Relaxed structures: SiO2

One point defect at a time was put into SiO2: O vacancy; Si vacancy. The perfect cell has 24 atoms. Its lattice was held, and the atoms relaxed.

SiO2 (P42/mnm), relaxed in PBEsol (ABINIT):
{"group": "P4_2/mnm", "cell": {"a": 4.185, "c": 2.673}, "sites": [["O", "4g", 0.1939, 0.1939, 0.5], ["Si", "2a", 0, 0, 0]]}

A neutral O vacancy in SiO2 (P42/mnm), 24-atom cell, relaxed in PBEsol (ABINIT):
{"group": "Imm2", "cell": {"a": 5.919, "b": 10.69, "c": 5.919}, "sites": [["O", "2a", 0, 0, 0.3062], ["O", "2a", 0, 0, 0.6933], ["O", "2b", 0, 0.5, 0.2998], ["O", "4d", 0, 0.2485, 0.6951], ["O", "4d", 0, 0.2527, 0.3069], ["O", "8e", 0.1933, 0.3758, 0.9926], ["O", "8e", 0.1941, 0.1239, 0.0036], ["Si", "2a", 0, 0, 0.0007], ["Si", "2b", 0, 0.5, 0.0024], ["Si", "4d", 0, 0.1258, 0.4978], ["Si", "4d", 0, 0.2498, 0.0014], ["Si", "4d", 0, 0.3809, 0.5081]]}

A neutral Si vacancy in SiO2 (P42/mnm), 24-atom cell, spin-polarized, relaxed in PBEsol (ABINIT):
{"group": "Immm", "cell": {"a": 5.919, "b": 5.919, "c": 10.69}, "sites": [["O", "4e", 0.1948, 0, 0], ["O", "4f", 0.1852, 0, 0.5], ["O", "8l", 0, 0.291, 0.1349], ["O", "8l", 0, 0.3067, 0.3749], ["O", "8m", 0.1968, 0, 0.2525], ["Si", "2b", 0, 0.5, 0.5], ["Si", "4i", 0, 0, 0.1246], ["Si", "4i", 0, 0, 0.3754], ["Si", "4j", 0, 0.5, 0.2425]]}
